Relaxed structures: MnFe2Rh

In MnFe2Rh, every Rh atom was replaced by Ru or Ir. Each began in the structure of MnFe2Rh, and the atoms and the lattice relaxed within its symmetry.

MnFe2Rh (I4/mmm), spin-polarized, relaxed in PBEsol (Quantum ESPRESSO) (doubtful: the run may have ended in a false, metastable or unconverged electronic or spin state):
{"group": "I4/mmm", "cell": {"a": 3.539, "c": 6.994}, "sites": [["Fe", "4d", 0, 0.5, 0.25], ["Mn", "2a", 0, 0, 0], ["Rh", "2b", 0, 0, 0.5]]}

MnFe2Rh (I4/mmm), spin-polarized, relaxed in optPBE-vdW (VASP) (doubtful):
{"group": "I4/mmm", "cell": {"a": 3.584, "c": 7.255}, "sites": [["Fe", "4d", 0, 0.5, 0.25], ["Mn", "2a", 0, 0, 0], ["Rh", "2b", 0, 0, 0.5]]}

MnFe2Ru (I4/mmm), relaxed in optPBE-vdW (VASP):
{"group": "I4/mmm", "cell": {"a": 3.572, "c": 7.154}, "sites": [["Fe", "4d", 0, 0.5, 0.25], ["Mn", "2a", 0, 0, 0], ["Ru", "2b", 0, 0, 0.5]]}

MnFe2Ru (I4/mmm), relaxed in r2SCAN (our DFT code):
{"group": "I4/mmm", "cell": {"a": 3.533, "c": 7.063}, "sites": [["Fe", "4d", 0, 0.5, 0.25], ["Mn", "2a", 0, 0, 0], ["Ru", "2b", 0, 0, 0.5]]}

MnFe2Ru (I4/mmm), relaxed in OFR2 (VASP):
{"group": "I4/mmm", "cell": {"a": 3.526, "c": 7.049}, "sites": [["Fe", "4d", 0, 0.5, 0.25], ["Mn", "2a", 0, 0, 0], ["Ru", "2b", 0, 0, 0.5]]}
